Relaxed structures: TaSn2

In TaSn2, every Sn atom was replaced by Al, Ga or Ge. Each began in the structure of TaSn2, and the atoms and the lattice relaxed within its symmetry.

TaSn2 (I4/mcm), relaxed in AM05 (VASP):
{"group": "I4/mcm", "cell": {"a": 6.884, "c": 5.503}, "sites": [["Sn", "8h", 0.1589, 0.3411, 0.5], ["Ta", "4a", 0, 0, 0.25]]}

TaSn2 (I4/mcm), relaxed in vdW-DF3-opt2 (Quantum ESPRESSO):
{"group": "I4/mcm", "cell": {"a": 6.934, "c": 5.546}, "sites": [["Sn", "8h", 0.1586, 0.3414, 0.5], ["Ta", "4a", 0, 0, 0.25]]}

TaSn2 (I4/mcm), relaxed in TPSS (VASP):
{"group": "I4/mcm", "cell": {"a": 6.925, "c": 5.553}, "sites": [["Sn", "8h", 0.159, 0.341, 0.5], ["Ta", "4a", 0, 0, 0.25]]}

TaAl2 (P4/mmm), relaxed in r2SCAN (our DFT code):
{"group": "P4/mmm", "cell": {"a": 4.785, "c": 2.766}, "sites": [["Al", "2f", 0, 0.5, 0], ["Ta", "1b", 0, 0, 0.5]]}

TaAl2 (P4/mmm), relaxed in PBEsol (our DFT code):
{"group": "P4/mmm", "cell": {"a": 4.771, "c": 2.748}, "sites": [["Al", "2f", 0, 0.5, 0], ["Ta", "1b", 0, 0, 0.5]]}

TaAl2 (P4/mmm), relaxed in AM05 (VASP):
{"group": "P4/mmm", "cell": {"a": 4.77, "c": 2.747}, "sites": [["Al", "2f", 0, 0.5, 0], ["Ta", "1b", 0, 0, 0.5]]}

TaAl2 (P4/mmm), relaxed in vdW-DF3-opt2 (Quantum ESPRESSO):
{"group": "P4/mmm", "cell": {"a": 4.783, "c": 2.76}, "sites": [["Al", "2f", 0, 0.5, 0], ["Ta", "1b", 0, 0, 0.5]]}

TaAl2 (P4/mmm), relaxed in TPSS (VASP):
{"group": "P4/mmm", "cell": {"a": 4.78, "c": 2.768}, "sites": [["Al", "2f", 0, 0.5, 0], ["Ta", "1b", 0, 0, 0.5]]}

TaGa2 (P4/mmm), relaxed in r2SCAN (our DFT code):
{"group": "P4/mmm", "cell": {"a": 4.716, "c": 2.744}, "sites": [["Ga", "2f", 0, 0.5, 0], ["Ta", "1b", 0, 0, 0.5]]}

TaGa2 (P4/mmm), relaxed in PBEsol (our DFT code):
{"group": "P4/mmm", "cell": {"a": 4.694, "c": 2.731}, "sites": [["Ga", "2f", 0, 0.5, 0], ["Ta", "1b", 0, 0, 0.5]]}

TaGa2 (P4/mmm), relaxed in AM05 (VASP):
{"group": "P4/mmm", "cell": {"a": 4.698, "c": 2.726}, "sites": [["Ga", "2f", 0, 0.5, 0], ["Ta", "1b", 0, 0, 0.5]]}

TaGa2 (P4/mmm), relaxed in vdW-DF3-opt2 (Quantum ESPRESSO):
{"group": "P4/mmm", "cell": {"a": 4.705, "c": 2.753}, "sites": [["Ga", "2f", 0, 0.5, 0], ["Ta", "1b", 0, 0, 0.5]]}

TaGa2 (P4/mmm), relaxed in TPSS (VASP):
{"group": "P4/mmm", "cell": {"a": 4.71, "c": 2.754}, "sites": [["Ga", "2f", 0, 0.5, 0], ["Ta", "1b", 0, 0, 0.5]]}

TaGe2 (I4/mcm), unstable to distortion according to a learned potential, relaxed in r2SCAN (our DFT code):
{"group": "I4/mcm", "cell": {"a": 6.308, "c": 5.42}, "sites": [["Ge", "8h", 0.1515, 0.3485, 0], ["Ta", "4a", 0, 0, 0.25]]}

TaGe2 (I4/mcm), unstable to distortion according to a learned potential, relaxed in PBEsol (our DFT code):
{"group": "I4/mcm", "cell": {"a": 6.267, "c": 5.394}, "sites": [["Ge", "8h", 0.1521, 0.3479, 0], ["Ta", "4a", 0, 0, 0.25]]}

TaGe2 (I4/mcm), unstable to distortion according to a learned potential, relaxed in AM05 (VASP):
{"group": "I4/mcm", "cell": {"a": 6.269, "c": 5.384}, "sites": [["Ge", "8h", 0.1524, 0.3476, 0], ["Ta", "4a", 0, 0, 0.25]]}

TaGe2 (I4/mcm), unstable to distortion according to a learned potential, relaxed in vdW-DF3-opt2 (Quantum ESPRESSO):
{"group": "I4/mcm", "cell": {"a": 6.296, "c": 5.429}, "sites": [["Ge", "8h", 0.1522, 0.3478, 0], ["Ta", "4a", 0, 0, 0.25]]}

TaGe2 (I4/mcm), unstable to distortion according to a learned potential, relaxed in TPSS (VASP):
{"group": "I4/mcm", "cell": {"a": 6.31, "c": 5.435}, "sites": [["Ge", "8h", 0.1527, 0.3473, 0], ["Ta", "4a", 0, 0, 0.25]]}
